Cubic MgPtZnIn from first principles

This crystal was modelled from MgPtCuIn (F-43m) by replacing Cu by Zn.

How was it computed?
r2SCAN: meta-GGA DFT (our DFT code), gave the structure
HSE06: hybrid DFT (our DFT code), relaxed for itself

Computing times, on virtual CPUs of a shared Intel Xeon server
Method | k-points | One run
r2SCAN (our DFT code) | 10×10×10 | 52 s on 1 CPU
rSCAN (GPAW) | 10×10×10 | not given
HSE06 (our DFT code) | 8×8×8 | 61 s on 4 CPUs
One run is the wall time to compute the 4-atom cell from scratch, at fixed geometry with those k-points, plus any analysis of its bands, orbitals and charges, which differs between methods.

A machine-learned potential finds that this structure, once disturbed, distorts and gains at least 54 meV per atom. The plasma energy is the unscreened one, from the bands' slopes on the Fermi surface, which was sampled on a fine grid of its own, and not on the k-mesh. It is not the plasmon's energy, which is shifted by transitions between bands. Among metals that have been measured, Drude fits to optical data mostly come within 10% of such values for simple and noble metals. They are up to about 40% lower for transition metals and their compounds, and lower still for strongly correlated ones. Spin-orbit coupling can matter with Pt: in tests on metals with 5d elements, it lowered the plasma energy by 5% typically and 17% at most. The product ρλ of resistivity and mean free path follows from the Fermi surface alone, which was sampled on a fine grid of its own, and not on the k-mesh. It assumes one mean free path λ for all electrons, and gives neither ρ nor λ by itself. The smaller it is, the less resistivity a thin film's or wire's surfaces add. As a guide to real films it is rough: among metals that have been measured, fits to resistivity against thickness match it for some, and are larger for most, at times tenfold. Spin-orbit coupling can matter with Pt: in tests on W and Pt, it raised ρλ by 10 to 25%. HSE06 tends to make a metal's bands too wide and its moments too large, so a GGA is often nearer to measurement.

What does the calculation predict?
Property | r2SCAN | HSE06
Formation energy (eV/atom) | −0.394 | −0.444
Volume per atom (Å³) | 17.07 | 17.23
Drude plasma energy (mean over directions), in eV | 7.56 | n/a
Resistivity times mean free path, ρλ (mean over directions), in 10⁻¹⁶ Ω m² | 10.17 | n/a

It has no band gap in r2SCAN. It has none in HSE06 either.

What is known of its stability?
At 0 K, r2SCAN finds no imaginary vibration at the zone centre, though PBEsol in our DFT code finds it unstable against strain.

Where are the atoms?
{"space_group": "F-43m (No. 216)", "abc_angstrom": [6.488, 6.488, 6.488], "angles": [90, 90, 90], "sites": [["Mg", "4a", 0, 0, 0], ["Zn", "4d", 0.25, 0.25, 0.75], ["In", "4b", 0, 0, 0.5], ["Pt", "4c", 0.25, 0.25, 0.25]]}